Cs2GeCl3I3 (R3m)

Cs2GeCl3I3 was built from Cs2SnCl3I3 (R3m; itself made from Cs2SnI6 by substitution) by replacing Sn by Ge.

Structure relaxed by PBEsol in the program GPAW. Also run on that structure: the hybrid PBEsol0 (VASP). Relaxed separately: the machine-learned potential SevenNet-l3i5+D3(BJ).

Computing times, on virtual CPUs of a shared server
Method | k-points | One run
PBEsol (GPAW) | 4×4×4 | 2.2 min on 2 CPUs
PBEsol0 (VASP) | 2×2×2 | not given
SevenNet-l3i5+D3(BJ) | n/a | under 1 s on 1 CPU
One run is the wall time to compute the 9-atom cell from scratch, at fixed geometry with those k-points, plus any analysis of its bands, orbitals and charges, which differs between methods.

Spin-orbit coupling is left out of the properties listed below, though the crystal holds I. The formation energy's elemental references include the I2 molecule.

{"space_group": "R3m (No. 160, hexagonal axes)", "abc_angstrom": [7.837, 7.837, 18.646], "angles": [90, 90, 120], "sites": [["Cl", "9b", 0.14, 0.28, 0.0772], ["Ge", "3a", 0, 0, 0.0066], ["I", "9b", 0.5014, 0.0027, 0.254], ["Cs", "3a", 0, 0, 0.2478], ["Cs", "3a", 0, 0, 0.7522]]}

Ge has 3 Cl at 2.31 and 3 I at 2.76 Å.

Property | Method and value
Band gap (eV) | PBEsol gives 0.24, PBEsol0 gives 1.77
Formation energy (eV/atom) | PBEsol gives −1.251, SevenNet-l3i5+D3(BJ) gives −1.349
Volume per atom (Å³) | PBEsol gives 36.73, SevenNet-l3i5+D3(BJ) gives 36.43
Bulk modulus (GPa) | SevenNet-l3i5+D3(BJ) gives 13

The PBEsol gap is so narrow that the bands may be crossed or inverted. Local-orbital PBE in the program SIESTA disagrees on the volume per atom, giving 39.81 Å³.

At 0 K, SevenNet-l3i5+D3(BJ) finds no imaginary vibration in a supercell of 72 atoms.